Relaxed structures: Bi

In pure Bi, every Bi atom was replaced by In, Sn or Sb. Each began in the structure of Bi, and the atoms and the lattice relaxed within its symmetry.

In (Pm-3m), unstable to distortion according to a learned potential, relaxed in PBE (GPAW):
{"group": "Pm-3m", "cell": {"a": 3.078}, "sites": [["In", "1b", 0.5, 0.5, 0.5]]}
